Computed properties of LaSc5GaN7 (Cm)

This crystal was modelled from YSc5GaN7 (Cm; itself made from ScN by substitution) by replacing Y by La.

The geometry is from PBEsol (VASP, 520 eV cutoff) under symmetry constraints. Values from the machine-learned potential PET-OMat-S+D3(BJ) follow a separate relaxation.

Computing times, on virtual CPUs of a shared server
Method | k-points | One run
PBEsol (VASP) | 9×9×3 | 4 min on 6 CPUs
PET-OMat-S+D3(BJ) | n/a | under 1 s on 1 CPU
One run is the wall time to compute the 14-atom cell from scratch, at fixed geometry with those k-points, plus any analysis of its bands, orbitals and charges, which differs between methods.

The crystal is monoclinic (Cm). Its primitive cell in fractional coordinates:
a, b, c = 5.541, 5.541, 10.105 Å; α, β, γ = 97.8°, 97.8°, 33.32°
N 0.9273 0.9273 0.1887
N 0.1761 0.1761 0.3746
N 0.4972 0.4972 0.5356
N 0.7814 0.7814 0.6611
N 0.0746 0.0746 0.7996
N 0.3639 0.3639 0.9281
N 0.6567 0.6567 0.0743
Sc 0.0089 0.0089 0.9915
Sc 0.5755 0.5755 0.2637
Sc 0.1388 0.1388 0.5839
Sc 0.4273 0.4273 0.7215
Sc 0.7173 0.7173 0.8541
Ga 0.3 0.3 0.1058
La 0.8552 0.8552 0.4175

Band gap (eV): PBEsol gives 0.40
Formation energy (eV/atom): PBEsol gives −1.613, PET-OMat-S+D3(BJ) gives −1.659
Volume per atom (Å³): PBEsol gives 12.05, PET-OMat-S+D3(BJ) gives 12.10
Bulk modulus (GPa): PET-OMat-S+D3(BJ) gives 172
Harmonic-mean electron mass (m_e): PBEsol gives 0.297
Harmonic-mean hole mass (m_e): PBEsol gives 0.74

In PBEsol the gap is indirect; the valence edge is mainly N p; the conduction edge is mainly Sc d and La d. mBJ in the program VASP has no result, as it failed a test of convergence.

At 0 K, PET-OMat-S+D3(BJ) finds no imaginary vibration in a supercell of 56 atoms.